Relaxed structures: Al2PAs

Biaxial strain was applied to Al2PAs in the (110) plane. Positive strain is tensile. Indices refer to the conventional cell of the ordered crystal (P-4m2). On the cubic axes of the simpler crystal in which P and As aren't told apart, (110) is of the type {100}. The atoms and the rest of the lattice relaxed, so that the only stress is the imposed one.

Al2PAs (P-4m2), relaxed in PBEsol+D3 (GPAW):
{"group": "P-4m2", "cell": {"a": 3.928, "c": 11.093}, "sites": [["Al", "1b", 0.5, 0.5, 0], ["Al", "1c", 0.5, 0.5, 0.5], ["Al", "2e", 0, 0, 0.2592], ["As", "2g", 0, 0.5, 0.1297], ["P", "2g", 0, 0.5, 0.6203]]}

Al2PAs (P-4m2), -1% biaxial strain in the (110) plane, relaxed in r2SCAN (VASP):
{"group": "C222", "cell": {"a": 5.519, "b": 5.627, "c": 11.029}, "sites": [["Al", "2b", 0, 0.5, 0], ["Al", "2c", 0, 0.5, 0.5], ["Al", "4i", 0, 0, 0.2588], ["As", "4k", 0.25, 0.25, 0.8706], ["P", "4k", 0.25, 0.25, 0.3795]]}

Al2PAs (P-4m2), -1% biaxial strain in the (110) plane, relaxed in PBEsol (Quantum ESPRESSO):
{"group": "C222", "cell": {"a": 5.519, "b": 5.63, "c": 11.023}, "sites": [["Al", "2b", 0, 0.5, 0], ["Al", "2c", 0, 0.5, 0.5], ["Al", "4i", 0, 0, 0.2594], ["As", "4k", 0.25, 0.25, 0.8703], ["P", "4k", 0.25, 0.25, 0.3798]]}

Al2PAs (P-4m2), -1% biaxial strain in the (110) plane, relaxed in PBEsol+D3 (GPAW):
{"group": "C222", "cell": {"a": 5.499, "b": 5.613, "c": 10.982}, "sites": [["Al", "2b", 0, 0.5, 0], ["Al", "2c", 0, 0.5, 0.5], ["Al", "4i", 0, 0, 0.2594], ["As", "4k", 0.25, 0.25, 0.8703], ["P", "4k", 0.25, 0.25, 0.3798]]}

Al2PAs (P-4m2), -2% biaxial strain in the (110) plane, relaxed in r2SCAN (VASP):
{"group": "C222", "cell": {"a": 5.463, "b": 5.679, "c": 10.918}, "sites": [["Al", "2b", 0, 0.5, 0], ["Al", "2c", 0, 0.5, 0.5], ["Al", "4i", 0, 0, 0.259], ["As", "4k", 0.25, 0.25, 0.8705], ["P", "4k", 0.25, 0.25, 0.3795]]}

Al2PAs (P-4m2), -2% biaxial strain in the (110) plane, relaxed in PBEsol (Quantum ESPRESSO):
{"group": "C222", "cell": {"a": 5.463, "b": 5.685, "c": 10.912}, "sites": [["Al", "2b", 0, 0.5, 0], ["Al", "2c", 0, 0.5, 0.5], ["Al", "4i", 0, 0, 0.2596], ["As", "4k", 0.25, 0.25, 0.8702], ["P", "4k", 0.25, 0.25, 0.3798]]}

Al2PAs (P-4m2), -2% biaxial strain in the (110) plane, relaxed in PBEsol+D3 (GPAW):
{"group": "C222", "cell": {"a": 5.443, "b": 5.669, "c": 10.871}, "sites": [["Al", "2b", 0, 0.5, 0], ["Al", "2c", 0, 0.5, 0.5], ["Al", "4i", 0, 0, 0.2595], ["As", "4k", 0.25, 0.25, 0.8702], ["P", "4k", 0.25, 0.25, 0.3799]]}

Al2PAs (P-4m2), -3% biaxial strain in the (110) plane, relaxed in r2SCAN (VASP):
{"group": "C222", "cell": {"a": 5.407, "b": 5.73, "c": 10.807}, "sites": [["Al", "2b", 0, 0.5, 0], ["Al", "2c", 0, 0.5, 0.5], ["Al", "4i", 0, 0, 0.2591], ["As", "4k", 0.25, 0.25, 0.8705], ["P", "4k", 0.25, 0.25, 0.3796]]}

Al2PAs (P-4m2), -3% biaxial strain in the (110) plane, relaxed in PBEsol (Quantum ESPRESSO):
{"group": "C222", "cell": {"a": 5.407, "b": 5.738, "c": 10.801}, "sites": [["Al", "2b", 0, 0.5, 0], ["Al", "2c", 0, 0.5, 0.5], ["Al", "4i", 0, 0, 0.2597], ["As", "4k", 0.25, 0.25, 0.8701], ["P", "4k", 0.25, 0.25, 0.3799]]}

Al2PAs (P-4m2), -3% biaxial strain in the (110) plane, relaxed in PBEsol+D3 (GPAW):
{"group": "C222", "cell": {"a": 5.388, "b": 5.725, "c": 10.76}, "sites": [["Al", "2b", 0, 0.5, 0], ["Al", "2c", 0, 0.5, 0.5], ["Al", "4i", 0, 0, 0.2596], ["As", "4k", 0.25, 0.25, 0.8701], ["P", "4k", 0.25, 0.25, 0.3799]]}

Al2PAs (P-4m2), -3% biaxial strain in the (110) plane, other dimensions held, relaxed in r2SCAN (VASP):
{"group": "C222", "cell": {"a": 5.407, "b": 5.574, "c": 10.807}, "sites": [["Al", "2b", 0, 0.5, 0], ["Al", "2c", 0, 0.5, 0.5], ["Al", "4i", 0, 0, 0.259], ["As", "4k", 0.25, 0.25, 0.8705], ["P", "4k", 0.25, 0.25, 0.3795]]}

Al2PAs (P-4m2), -3% biaxial strain in the (110) plane, other dimensions held, relaxed in PBEsol (Quantum ESPRESSO):
{"group": "C222", "cell": {"a": 5.407, "b": 5.574, "c": 10.801}, "sites": [["Al", "2b", 0, 0.5, 0], ["Al", "2c", 0, 0.5, 0.5], ["Al", "4i", 0, 0, 0.2596], ["As", "4k", 0.25, 0.25, 0.8702], ["P", "4k", 0.25, 0.25, 0.3798]]}

Al2PAs (P-4m2), -3% biaxial strain in the (110) plane, other dimensions held, relaxed in PBEsol+D3 (GPAW):
{"group": "C222", "cell": {"a": 5.388, "b": 5.554, "c": 10.76}, "sites": [["Al", "2b", 0, 0.5, 0], ["Al", "2c", 0, 0.5, 0.5], ["Al", "4i", 0, 0, 0.2595], ["As", "4k", 0.25, 0.25, 0.8702], ["P", "4k", 0.25, 0.25, 0.3798]]}
